Relaxed structures: ZrTiC

Films of ZrTiC with (11-20) faces were cut to different thicknesses. Each has the bulk's composition, and bare surfaces. The in-plane lattice was held at the bulk's, and all atoms relaxed.

The (11-20) surface of ZrTiC (R3m), 4.8 Å film, relaxed in PBEsol (Quantum ESPRESSO):
9
Lattice="5.356 0.0008 0 -1.8947 5.1808 0 0 0 16.187" pbc="T T F"
Zr 2.437 3.907 6.456
C 0.665 5.137 6.582
Ti 1.063 1.304 6.671
Zr 3.616 1.244 8.094
C 1.751 2.631 8.094
Ti -0.015 3.928 8.094
Ti 1.063 1.304 9.516
C 0.665 5.137 9.605
Zr 2.437 3.907 9.731

The (11-20) surface of ZrTiC (R3m), 6.4 Å film, relaxed in PBEsol (Quantum ESPRESSO):
12
Lattice="5.356 0.0008 0 -1.8947 5.1808 0 0 0 17.7805" pbc="T T F"
Zr 2.414 3.923 6.415
C 0.656 5.126 6.576
Ti 1.008 1.2 6.741
C 1.723 2.622 8.039
Zr 3.587 1.288 8.114
Ti 0.049 3.976 8.152
Ti 0.996 1.385 9.628
C 2.67 0.032 9.741
Zr 2.64 3.878 9.666
Ti 0.061 3.791 11.04
C 1.603 2.535 11.205
Zr 3.361 1.333 11.365

The (11-20) surface of ZrTiC (R3m), 8.0 Å film, relaxed in PBEsol (Quantum ESPRESSO):
15
Lattice="5.356 0.0008 0 -1.8947 5.1808 0 0 0 19.374" pbc="T T F"
Zr 2.382 3.898 6.404
C 0.629 5.121 6.58
Ti 0.977 1.188 6.757
Zr 3.584 1.283 8.067
C 1.72 2.617 8.057
Ti 0.038 3.941 8.152
C 2.66 0.015 9.687
Ti 1.057 1.421 9.687
Zr 2.634 3.919 9.687
Ti 0.038 3.941 11.222
Zr 3.584 1.283 11.307
C 1.72 2.617 11.317
Ti 0.977 1.188 12.617
C 0.629 5.121 12.794
Zr 2.382 3.898 12.97
